Trigonal Zr2Re2STe7 from first principles

This crystal was modelled from Mo2Re2STe7 (P3m1; itself made from MoTe2 by substitution) by replacing Mo by V, then replacing V by Zr.

Structure relaxed by r2SCAN+rVV10 in a DFT program. Also run on that structure: the hybrid HSE06. Relaxed separately: rVV10.

Computing times, on virtual CPUs of a shared Intel Xeon server
Method | k-points | One run
r2SCAN+rVV10 | 11×11×1 | 97 s on 2 CPUs
rVV10 | 11×11×1 | 2 min on 1 CPU
r2SCAN | 11×11×1 | 1.7 min on 1 CPU
HSE06 | 10×10×1 | 2.6 min on 8 CPUs
One run is the wall time to compute the 12-atom cell from scratch, at fixed geometry with those k-points, plus any analysis of its bands, orbitals and charges, which differs between methods.

A machine-learned potential finds that this structure, once disturbed, distorts and gains at least 30 meV per atom. The formation energy's elemental references include the S8 molecule. HSE06 tends to make a metal's bands too wide and its moments too large, so a GGA is often nearer to measurement. The density of states is a broadened average over interpolated bands, and can be 20% or more from the value at the Fermi level itself.

Property | r2SCAN+rVV10 | HSE06 | rVV10
Formation energy (eV/atom) | −0.467 | n/a | −0.331
Volume per atom (Å³) | 27.40 | n/a | 28.11
Density of states within 0.4 eV of E_F (states/eV per atom) | 0.54 | 0.38 | 0.66

It has no band gap in r2SCAN+rVV10, and the states at the Fermi level are mainly Re d and Zr d. It has none in HSE06 either.

The crystal is trigonal (P3m1). Its primitive cell in extended XYZ format, in Å:
12
Lattice="3.7389 0 0 -1.8695 3.238 0 0 0 27.1543" pbc="T T T"
S 0 2.159 8.264
Zr 1.869 1.079 9.671
Zr 0 2.159 17.029
Te 1.869 1.079 1.842
Te 1.869 1.079 5.1
Te 0 2.159 11.653
Te 0 2.159 22.306
Te 1.869 1.079 15.136
Te 1.869 1.079 18.943
Te 0 2.159 25.569
Re 0 2.159 3.467
Re 1.869 1.079 23.945